Relaxed structures: SnTe

In SnTe, a fraction x of the Sn atoms was replaced by Ge. Every composition used one cell of 8 atoms with 4 of these sites, and the atoms and the lattice relaxed.

SnTe (Fm-3m), relaxed in SCAN+rVV10 (VASP):
{"group": "Fm-3m", "cell": {"a": 6.303}, "sites": [["Sn", "4a", 0, 0, 0], ["Te", "4b", 0, 0, 0.5]]}

SnTe (Fm-3m), relaxed in revPBE0 (VASP):
{"group": "Fm-3m", "cell": {"a": 6.378}, "sites": [["Sn", "4a", 0, 0, 0], ["Te", "4b", 0, 0, 0.5]]}

Sn3GeTe4 (Pm-3m), unstable to distortion according to a learned potential, relaxed in r2SCAN (our DFT code):
{"group": "Pm-3m", "cell": {"a": 6.269}, "sites": [["Ge", "1a", 0, 0, 0], ["Sn", "3c", 0, 0.5, 0.5], ["Te", "1b", 0.5, 0.5, 0.5], ["Te", "3d", 0, 0, 0.5]]}

Sn3GeTe4 (Pm-3m), unstable to distortion according to a learned potential, relaxed in PBEsol (GPAW):
{"group": "Pm-3m", "cell": {"a": 6.182}, "sites": [["Ge", "1a", 0, 0, 0], ["Sn", "3c", 0, 0.5, 0.5], ["Te", "1b", 0.5, 0.5, 0.5], ["Te", "3d", 0, 0, 0.5]]}

Sn3GeTe4 (Pm-3m), unstable to distortion according to a learned potential, relaxed in LDA (VASP):
{"group": "Pm-3m", "cell": {"a": 6.151}, "sites": [["Ge", "1a", 0, 0, 0], ["Sn", "3c", 0, 0.5, 0.5], ["Te", "1b", 0.5, 0.5, 0.5], ["Te", "3d", 0, 0, 0.5]]}

Sn3GeTe4 (Pm-3m), unstable to distortion according to a learned potential, relaxed in SCAN+rVV10 (VASP):
{"group": "Pm-3m", "cell": {"a": 6.213}, "sites": [["Ge", "1a", 0, 0, 0], ["Sn", "3c", 0, 0.5, 0.5], ["Te", "1b", 0.5, 0.5, 0.5], ["Te", "3d", 0, 0, 0.5]]}

Sn3GeTe4 (Pm-3m), unstable to distortion according to a learned potential, relaxed in revPBE0 (VASP):
{"group": "Pm-3m", "cell": {"a": 6.285}, "sites": [["Ge", "1a", 0, 0, 0], ["Sn", "3c", 0, 0.5, 0.5], ["Te", "1b", 0.5, 0.5, 0.5], ["Te", "3d", 0, 0, 0.5]]}

SnGeTe2 (P4/mmm), relaxed in SCAN+rVV10 (VASP):
{"group": "P4/mmm", "cell": {"a": 4.333, "c": 6.12}, "sites": [["Ge", "1a", 0, 0, 0], ["Sn", "1d", 0.5, 0.5, 0.5], ["Te", "1b", 0, 0, 0.5], ["Te", "1c", 0.5, 0.5, 0]]}

SnGeTe2 (P4/mmm), relaxed in revPBE0 (VASP):
{"group": "P4/mmm", "cell": {"a": 4.378, "c": 6.185}, "sites": [["Ge", "1a", 0, 0, 0], ["Sn", "1d", 0.5, 0.5, 0.5], ["Te", "1b", 0, 0, 0.5], ["Te", "1c", 0.5, 0.5, 0]]}

SnGe3Te4 (Pm-3m), unstable to distortion according to a learned potential, relaxed in r2SCAN (our DFT code):
{"group": "Pm-3m", "cell": {"a": 6.081}, "sites": [["Ge", "3d", 0, 0, 0.5], ["Sn", "1b", 0.5, 0.5, 0.5], ["Te", "1a", 0, 0, 0], ["Te", "3c", 0, 0.5, 0.5]]}

SnGe3Te4 (Pm-3m), unstable to distortion according to a learned potential, relaxed in LDA (VASP):
{"group": "Pm-3m", "cell": {"a": 5.972}, "sites": [["Ge", "3d", 0, 0, 0.5], ["Sn", "1b", 0.5, 0.5, 0.5], ["Te", "1a", 0, 0, 0], ["Te", "3c", 0, 0.5, 0.5]]}

SnGe3Te4 (Pm-3m), unstable to distortion according to a learned potential, relaxed in SCAN+rVV10 (VASP):
{"group": "Pm-3m", "cell": {"a": 6.029}, "sites": [["Ge", "3d", 0, 0, 0.5], ["Sn", "1b", 0.5, 0.5, 0.5], ["Te", "1a", 0, 0, 0], ["Te", "3c", 0, 0.5, 0.5]]}

SnGe3Te4 (Pm-3m), unstable to distortion according to a learned potential, relaxed in revPBE0 (VASP):
{"group": "Pm-3m", "cell": {"a": 6.087}, "sites": [["Ge", "3d", 0, 0, 0.5], ["Sn", "1b", 0.5, 0.5, 0.5], ["Te", "1a", 0, 0, 0], ["Te", "3c", 0, 0.5, 0.5]]}

GeTe (Fm-3m), relaxed in LAK (VASP):
{"group": "Fm-3m", "cell": {"a": 6.112}, "sites": [["Ge", "4a", 0, 0, 0], ["Te", "4b", 0, 0, 0.5]]}

GeTe (Fm-3m), relaxed in revPBE0 (VASP):
{"group": "Fm-3m", "cell": {"a": 5.974}, "sites": [["Ge", "4a", 0, 0, 0], ["Te", "4b", 0, 0, 0.5]]}
